Computed properties of Pd2Pt8Ag (C2/m)

Pd2Pt8Ag was derived from Pd2Au8Ag (C2/m) by replacing Au by Pt.

We optimised the atoms and lattice with plane-wave r2SCAN in VASP, keeping the symmetry. For comparison we relaxed it with PBEsol (GPAW) and the machine-learned potential PET-OMat-S.

Computing times, on virtual CPUs of a shared Intel Xeon server
Method | k-points | One run
r2SCAN (VASP) | 8×5×8 | not given
r2SCAN (GPAW) | 8×5×8 | 22 min on 8 CPUs
PBEsol (GPAW) | 8×5×8 | 6.4 min on 8 CPUs
HLE17 (VASP) | 8×5×8 | not given
PET-OMat-S | n/a | under 1 s on 1 CPU
One run is the wall time to compute the 11-atom cell from scratch, at fixed geometry with those k-points, plus any analysis of its bands, orbitals and charges, which differs between methods.

The density of states is a broadened average over interpolated bands, and can be 20% or more from the value at the Fermi level itself.

The crystal is monoclinic (C2/m). Its primitive cell in extended XYZ format, in Å:
11
Lattice="0 3.9176 0 -1.6418 0 6.023 7.153 -1.9588 0.0485" pbc="T T T"
Pd 3.333 0 2.229
Pd 2.178 1.959 3.843
Ag 0 0 0
Pt 0.571 0 2.72
Pt 4.941 1.959 3.351
Pt 1.113 0 5.516
Pt 4.398 1.959 0.555
Pt 3.85 0 4.952
Pt 1.662 1.959 1.12
Pt 6.032 0 1.713
Pt -0.521 1.959 4.359

At 0 K, PET-OMat-S finds no imaginary vibration in a supercell of 44 atoms.

Method | Formation energy (eV/atom) | Volume per atom (Å³) | Bulk modulus (GPa) | Density of states within 0.4 eV of E_F (states/eV per atom)
r2SCAN | −0.009 | 15.37 | n/a | 1.29
PBEsol | 0.003 | 15.04 | n/a | 1.36
PET-OMat-S | −0.012 | 15.65 | 214 | n/a

It has no band gap in r2SCAN, and the states at the Fermi level are mainly Pt d and Pd d. The force field EAM disagrees on the bulk modulus, giving 274 GPa.